Relaxed structures: FeCo3Ni3

In FeCo3Ni3, every Ni atom was replaced by Pt or Au. Each began in the structure of FeCo3Ni3, and the atoms and the lattice relaxed within its symmetry.

FeCo3Pt3 (Cm), held on the lattice of FeCo3Ni3, spin-polarized, relaxed in PBEsol:
{"group": "Cm", "cell": {"a": 10.794, "b": 2.445, "c": 6.039, "beta": 112.54}, "sites": [["Co", "2a", 0.0627, 0.5, 0.6996], ["Co", "2a", 0.2233, 0.5, 0.1582], ["Co", "2a", 0.4232, 0, 0.2937], ["Fe", "2a", 0.362, 0.5, 0.5621], ["Pt", "2a", 0.0064, 0, 0.9921], ["Pt", "2a", 0.1427, 0, 0.4288], ["Pt", "2a", 0.2798, 0, 0.8654]]}
